Ba2SrZn (P4/mmm)

The starting structure is a calculated one from the Alexandria database (agm003191607).

The geometry is from r2SCAN (our DFT code, 500 eV cutoff) under symmetry constraints. Values from PBEsol (our DFT code) follow a separate relaxation.

Computing times, on virtual CPUs of a shared AMD EPYC server
Method | k-points | One run
r2SCAN (our DFT code) | 9×9×4 | 28 s on 1 CPU
PBEsol (our DFT code) | 9×9×4 | 18 s on 1 CPU
r2SCAN+D3(BJ) (GPAW) | 9×9×4 | not given
rMS-RPBEl (VASP) | 9×9×4 | not given
HSE06 (our DFT code) | 7×7×3 | 41 s on 2 CPUs
HSE12s (our DFT code) | 7×7×3 | 42 s on 2 CPUs
One run is the wall time to compute the 4-atom cell from scratch, at fixed geometry with those k-points, plus any analysis of its bands, orbitals and charges, which differs between methods.

The plasma energy is the unscreened one, from the bands' slopes on the Fermi surface, which was sampled on a fine grid of its own, and not on the k-mesh. It is not the plasmon's energy, which is shifted by transitions between bands. Among metals that have been measured, Drude fits to optical data mostly come within 10% of such values for simple and noble metals. They are up to about 40% lower for transition metals and their compounds, and lower still for strongly correlated ones. The mean over directions is a root mean square. The resistivity is only the part that phonons cause in a perfect, ordered crystal, by the Boltzmann equation with harmonic phonons and no thermal expansion. In tests, half of 74 compounds measured 1.1 to 2 times r2SCAN's value, or 1.2 to 2.1 times PBEsol's, in part from their defects. A quarter measured more, carbides often several times as much, and a few about a third less than was computed. The mean over directions is the inverse of the mean conductivity, and is near a polycrystal's value.

Property | Method and value
Formation energy (eV/atom) | r2SCAN gives −0.100, PBEsol gives −0.079
Volume per atom (Å³) | r2SCAN gives 47.04, PBEsol gives 43.24
Resistivity from phonons at 300 K (mean over directions), in μΩ cm | r2SCAN gives 51.3, PBEsol gives 56.0
Drude plasma energy (mean over directions), in eV | r2SCAN gives 3.05, PBEsol gives 3.01

It has no band gap in r2SCAN. It has none in HSE06 or HSE12s either.

At 0 K, r2SCAN finds no imaginary vibration in a supercell of 72 atoms, though the machine-learned potential PET-MAD-S 1.6 finds it unstable, with imaginary vibration in a supercell of 64 atoms (down to 37i cm⁻¹).

The crystal is tetragonal (P4/mmm). Its primitive cell in extended XYZ format, in Å:
4
Lattice="4.1858 0 0 0 4.1858 0 0 0 10.7401" pbc="T T T"
Zn 2.093 2.093 5.37
Sr 2.093 2.093 0
Ba 0 0 3.465
Ba 0 0 7.275